Relaxed structures: Na2LiClBr2

Biaxial strain was applied to Na2LiClBr2 in the (0001) plane. Positive strain is tensile. The atoms and the rest of the lattice relaxed, so that the only stress is the imposed one.

Na2LiClBr2 (P3m1), -1% biaxial strain in the (0001) plane, relaxed in PBE (VASP):
{"group": "P3m1", "cell": {"a": 4.016, "c": 10.103}, "sites": [["Br", "1b", "1/3", "2/3", 0.8284], ["Br", "1c", "2/3", "1/3", 0.191], ["Cl", "1a", 0, 0, 0.4841], ["Li", "1b", "1/3", "2/3", 0.3423], ["Na", "1a", 0, 0, 0.0078], ["Na", "1c", "2/3", "1/3", 0.6465]]}

Na2LiClBr2 (P3m1), -2% biaxial strain in the (0001) plane, relaxed in PBE (VASP):
{"group": "P3m1", "cell": {"a": 3.975, "c": 10.173}, "sites": [["Br", "1b", "1/3", "2/3", 0.8284], ["Br", "1c", "2/3", "1/3", 0.1911], ["Cl", "1a", 0, 0, 0.4838], ["Li", "1b", "1/3", "2/3", 0.3424], ["Na", "1a", 0, 0, 0.0078], ["Na", "1c", "2/3", "1/3", 0.6465]]}

Na2LiClBr2 (P3m1), -3% biaxial strain in the (0001) plane, relaxed in PBE (VASP):
{"group": "P3m1", "cell": {"a": 3.934, "c": 10.241}, "sites": [["Br", "1b", "1/3", "2/3", 0.8283], ["Br", "1c", "2/3", "1/3", 0.1912], ["Cl", "1a", 0, 0, 0.4834], ["Li", "1b", "1/3", "2/3", 0.3427], ["Na", "1a", 0, 0, 0.008], ["Na", "1c", "2/3", "1/3", 0.6465]]}

Na2LiClBr2 (P3m1), -3% biaxial strain in the (0001) plane, other dimensions held, relaxed in PBE (VASP):
{"group": "P3m1", "cell": {"a": 3.934, "c": 10.033}, "sites": [["Br", "1b", "1/3", "2/3", 0.8281], ["Br", "1c", "2/3", "1/3", 0.1913], ["Cl", "1a", 0, 0, 0.4833], ["Li", "1b", "1/3", "2/3", 0.3429], ["Na", "1a", 0, 0, 0.0081], ["Na", "1c", "2/3", "1/3", 0.6463]]}
